Relaxed structures: InSiTe3

Sheets with different numbers of (001) layers were taken from layered InSiTe3, stacked as in the bulk. Indices refer to the conventional cell of the ordered crystal (C2/m). Each sheet stands free in vacuum, and its atoms and in-plane lattice relaxed.

InSiTe3 (C2/m), relaxed in rVV10 (our DFT code):
{"group": "C2/m", "cell": {"a": 7.189, "b": 12.463, "c": 7.665, "beta": 107.91}, "sites": [["In", "4g", 0, 0.1672, 0], ["Si", "4i", 0.053, 0.5, 0.1609], ["Te", "4i", 0.2491, 0, 0.2652], ["Te", "8j", 0.2434, 0.1688, 0.7337]]}

A sheet of InSiTe3 (C2/m), 1 layer, relaxed in HSE06+D3 (VASP):
10
Lattice="7.0529 0 0 -3.5265 6.108 0 0 0 16.8865" pbc="T T F"
Te 5.919 0 6.556
Te 2.33 2.072 6.556
Te -1.196 4.036 6.556
Si 3.526 0 7.291
In 0 2.036 8.443
In 3.526 4.072 8.443
Si 3.526 0 9.596
Te 1.134 0 10.33
Te 4.722 2.072 10.33
Te 1.196 4.036 10.33

A sheet of InSiTe3 (C2/m), 1 layer, relaxed in rVV10 (our DFT code):
10
Lattice="7.184 0 0 -3.592 6.2215 0 0 0 16.8865" pbc="T T F"
Te 6.021 0 6.509
Te 2.377 2.104 6.509
Te -1.215 4.118 6.509
Si 3.592 0 7.271
In 0 2.074 8.443
In 3.592 4.148 8.443
Si 3.592 0 9.615
Te 1.163 0 10.378
Te 4.807 2.104 10.378
Te 1.215 4.118 10.378

A sheet of InSiTe3 (C2/m), 1 layer, relaxed in r2SCAN+D3(BJ) (our DFT code):
10
Lattice="7.0757 0 0 -3.5378 6.1277 0 0 0 16.8865" pbc="T T F"
Te 5.935 0 6.552
Te 2.339 2.076 6.552
Te -1.199 4.052 6.552
Si 3.538 0 7.288
In 0 2.043 8.443
In 3.538 4.085 8.443
Si 3.538 0 9.598
Te 1.141 0 10.334
Te 4.736 2.076 10.334
Te 1.199 4.052 10.334

A sheet of InSiTe3 (C2/m), 2 layers, relaxed in HSE06+D3 (VASP):
20
Lattice="7.0464 0 0 -3.5232 6.1033 0 0 0 24.1924" pbc="T T F"
Te 5.908 0 6.516
Te 2.321 2.069 6.514
Te -1.202 4.035 6.514
Si 3.517 0 7.253
In -0.007 2.037 8.401
In 3.516 4.066 8.401
Si 3.52 0 9.559
Te 1.128 0 10.288
Te 4.715 2.073 10.288
Te 1.192 4.031 10.288
Te 3.581 0 13.904
Te -0.006 2.073 13.905
Te 3.517 4.031 13.905
Si 1.189 0 14.633
In 4.716 2.037 15.792
In 1.193 4.066 15.792
Si 1.192 0 16.939
Te 5.848 0 17.676
Te 2.388 2.069 17.679
Te -1.136 4.035 17.679

A sheet of InSiTe3 (C2/m), 2 layers, relaxed in rVV10 (our DFT code):
20
Lattice="7.1872 0 0 -3.5936 6.2252 0 0 0 24.1924" pbc="T T F"
Te 6.016 0 6.516
Te 2.37 2.102 6.512
Te -1.224 4.123 6.512
Si 3.586 0 7.279
In -0.01 2.079 8.448
In 3.583 4.146 8.448
Si 3.586 0 9.624
Te 1.155 0 10.385
Te 4.8 2.105 10.391
Te 1.207 4.12 10.391
Te 3.648 0 13.808
Te 0.003 2.105 13.801
Te 3.596 4.12 13.801
Si 1.217 0 14.568
In 4.813 2.079 15.745
In 1.22 4.146 15.745
Si 1.218 0 16.914
Te 5.975 0 17.677
Te 2.433 2.102 17.68
Te -1.161 4.123 17.68

A sheet of InSiTe3 (C2/m), 2 layers, relaxed in r2SCAN+D3(BJ) (our DFT code):
20
Lattice="7.0703 0 0 -3.5351 6.1245 0 0 0 24.1924" pbc="T T F"
Te 5.925 0 6.55
Te 2.332 2.073 6.547
Te -1.203 4.052 6.547
Si 3.53 0 7.291
In -0.006 2.044 8.437
In 3.529 4.081 8.437
Si 3.532 0 9.602
Te 1.135 0 10.334
Te 4.731 2.078 10.331
Te 1.196 4.047 10.331
Te 3.59 0 13.859
Te -0.006 2.078 13.862
Te 3.529 4.047 13.862
Si 1.193 0 14.59
In 4.731 2.044 15.755
In 1.196 4.081 15.755
Si 1.195 0 16.902
Te 5.87 0 17.643
Te 2.393 2.073 17.645
Te -1.142 4.052 17.645
